Relaxed structures: YSc4GaN6

Biaxial strain was applied to YSc4GaN6 in the (010) plane. Positive strain is tensile. Indices refer to the conventional cell of the ordered crystal (Cmmm). On the tetragonal axes of the simpler crystal in which Ga and Y aren't told apart, (010) is of the type {001}. The atoms and the rest of the lattice relaxed, so that the only stress is the imposed one.

YSc4GaN6 (Cmmm), unstable to distortion according to a learned potential, relaxed in PBEsol:
{"group": "Cmmm", "cell": {"a": 4.532, "b": 13.47, "c": 4.529}, "sites": [["Ga", "2c", 0, 0.5, 0.5], ["N", "2b", 0, 0.5, 0], ["N", "2d", 0, 0, 0.5], ["N", "4i", 0, 0.1722, 0], ["N", "4j", 0, 0.3351, 0.5], ["Sc", "4i", 0, 0.3331, 0], ["Sc", "4j", 0, 0.1679, 0.5], ["Y", "2a", 0, 0, 0]]}

YSc4GaN6 (Cmmm), unstable to distortion according to a learned potential, relaxed in r2SCAN+rVV10:
{"group": "Cmmm", "cell": {"a": 4.552, "b": 13.51, "c": 4.548}, "sites": [["Ga", "2c", 0, 0.5, 0.5], ["N", "2b", 0, 0.5, 0], ["N", "2d", 0, 0, 0.5], ["N", "4i", 0, 0.1724, 0], ["N", "4j", 0, 0.3361, 0.5], ["Sc", "4i", 0, 0.3333, 0], ["Sc", "4j", 0, 0.1676, 0.5], ["Y", "2a", 0, 0, 0]]}

YSc4GaN6 (Cmmm), -1.6% biaxial strain in the (010) plane, relaxed in r2SCAN:
{"group": "Cmmm", "cell": {"a": 4.489, "b": 13.684, "c": 4.485}, "sites": [["Ga", "2c", 0, 0.5, 0.5], ["N", "2b", 0, 0.5, 0], ["N", "2d", 0, 0, 0.5], ["N", "4i", 0, 0.1721, 0], ["N", "4j", 0, 0.3352, 0.5], ["Sc", "4i", 0, 0.3329, 0], ["Sc", "4j", 0, 0.1676, 0.5], ["Y", "2a", 0, 0, 0]]}

YSc4GaN6 (Cmmm), -1.6% biaxial strain in the (010) plane, relaxed in PBEsol:
{"group": "Cmmm", "cell": {"a": 4.46, "b": 13.609, "c": 4.456}, "sites": [["Ga", "2c", 0, 0.5, 0.5], ["N", "2b", 0, 0.5, 0], ["N", "2d", 0, 0, 0.5], ["N", "4i", 0, 0.1719, 0], ["N", "4j", 0, 0.3343, 0.5], ["Sc", "4i", 0, 0.3327, 0], ["Sc", "4j", 0, 0.168, 0.5], ["Y", "2a", 0, 0, 0]]}

YSc4GaN6 (Cmmm), -0.8% biaxial strain in the (010) plane, relaxed in r2SCAN:
{"group": "Cmmm", "cell": {"a": 4.526, "b": 13.609, "c": 4.521}, "sites": [["Ga", "2c", 0, 0.5, 0.5], ["N", "2b", 0, 0.5, 0], ["N", "2d", 0, 0, 0.5], ["N", "4i", 0, 0.1723, 0], ["N", "4j", 0, 0.3357, 0.5], ["Sc", "4i", 0, 0.3331, 0], ["Sc", "4j", 0, 0.1676, 0.5], ["Y", "2a", 0, 0, 0]]}

YSc4GaN6 (Cmmm), -0.8% biaxial strain in the (010) plane, relaxed in PBEsol:
{"group": "Cmmm", "cell": {"a": 4.496, "b": 13.538, "c": 4.492}, "sites": [["Ga", "2c", 0, 0.5, 0.5], ["N", "2b", 0, 0.5, 0], ["N", "2d", 0, 0, 0.5], ["N", "4i", 0, 0.172, 0], ["N", "4j", 0, 0.3347, 0.5], ["Sc", "4i", 0, 0.3329, 0], ["Sc", "4j", 0, 0.1679, 0.5], ["Y", "2a", 0, 0, 0]]}

YSc4GaN6 (Cmmm), +0.8% biaxial strain in the (010) plane, relaxed in r2SCAN:
{"group": "Cmmm", "cell": {"a": 4.599, "b": 13.466, "c": 4.594}, "sites": [["Ga", "2c", 0, 0.5, 0.5], ["N", "2b", 0, 0.5, 0], ["N", "2d", 0, 0, 0.5], ["N", "4i", 0, 0.1726, 0], ["N", "4j", 0, 0.3365, 0.5], ["Sc", "4i", 0, 0.3335, 0], ["Sc", "4j", 0, 0.1675, 0.5], ["Y", "2a", 0, 0, 0]]}

YSc4GaN6 (Cmmm), +0.8% biaxial strain in the (010) plane, relaxed in PBEsol:
{"group": "Cmmm", "cell": {"a": 4.568, "b": 13.403, "c": 4.565}, "sites": [["Ga", "2c", 0, 0.5, 0.5], ["N", "2b", 0, 0.5, 0], ["N", "2d", 0, 0, 0.5], ["N", "4i", 0, 0.1724, 0], ["N", "4j", 0, 0.3355, 0.5], ["Sc", "4i", 0, 0.3333, 0], ["Sc", "4j", 0, 0.1679, 0.5], ["Y", "2a", 0, 0, 0]]}

YSc4GaN6 (Cmmm), +1.6% biaxial strain in the (010) plane, relaxed in r2SCAN:
{"group": "Cmmm", "cell": {"a": 4.635, "b": 13.399, "c": 4.631}, "sites": [["Ga", "2c", 0, 0.5, 0.5], ["N", "2b", 0, 0.5, 0], ["N", "2d", 0, 0, 0.5], ["N", "4i", 0, 0.1727, 0], ["N", "4j", 0, 0.337, 0.5], ["Sc", "4i", 0, 0.3337, 0], ["Sc", "4j", 0, 0.1674, 0.5], ["Y", "2a", 0, 0, 0]]}

YSc4GaN6 (Cmmm), +1.6% biaxial strain in the (010) plane, relaxed in PBEsol:
{"group": "Cmmm", "cell": {"a": 4.605, "b": 13.339, "c": 4.601}, "sites": [["Ga", "2c", 0, 0.5, 0.5], ["N", "2b", 0, 0.5, 0], ["N", "2d", 0, 0, 0.5], ["N", "4i", 0, 0.1725, 0], ["N", "4j", 0, 0.336, 0.5], ["Sc", "4i", 0, 0.3335, 0], ["Sc", "4j", 0, 0.1678, 0.5], ["Y", "2a", 0, 0, 0]]}

YSc4GaN6 (Cmmm), +1.6% biaxial strain in the (010) plane, relaxed in r2SCAN+rVV10:
{"group": "Cmmm", "cell": {"a": 4.625, "b": 13.378, "c": 4.621}, "sites": [["Ga", "2c", 0, 0.5, 0.5], ["N", "2b", 0, 0.5, 0], ["N", "2d", 0, 0, 0.5], ["N", "4i", 0, 0.1727, 0], ["N", "4j", 0, 0.337, 0.5], ["Sc", "4i", 0, 0.3337, 0], ["Sc", "4j", 0, 0.1675, 0.5], ["Y", "2a", 0, 0, 0]]}

YSc4GaN6 (Cmmm), +1.6% biaxial strain in the (010) plane, other dimensions held, relaxed in r2SCAN:
{"group": "Cmmm", "cell": {"a": 4.635, "b": 13.537, "c": 4.631}, "sites": [["Ga", "2c", 0, 0.5, 0.5], ["N", "2b", 0, 0.5, 0], ["N", "2d", 0, 0, 0.5], ["N", "4i", 0, 0.1726, 0], ["N", "4j", 0, 0.3364, 0.5], ["Sc", "4i", 0, 0.3334, 0], ["Sc", "4j", 0, 0.1674, 0.5], ["Y", "2a", 0, 0, 0]]}

YSc4GaN6 (Cmmm), +1.6% biaxial strain in the (010) plane, other dimensions held, relaxed in PBEsol:
{"group": "Cmmm", "cell": {"a": 4.605, "b": 13.47, "c": 4.601}, "sites": [["Ga", "2c", 0, 0.5, 0.5], ["N", "2b", 0, 0.5, 0], ["N", "2d", 0, 0, 0.5], ["N", "4i", 0, 0.1724, 0], ["N", "4j", 0, 0.3354, 0.5], ["Sc", "4i", 0, 0.3332, 0], ["Sc", "4j", 0, 0.1678, 0.5], ["Y", "2a", 0, 0, 0]]}
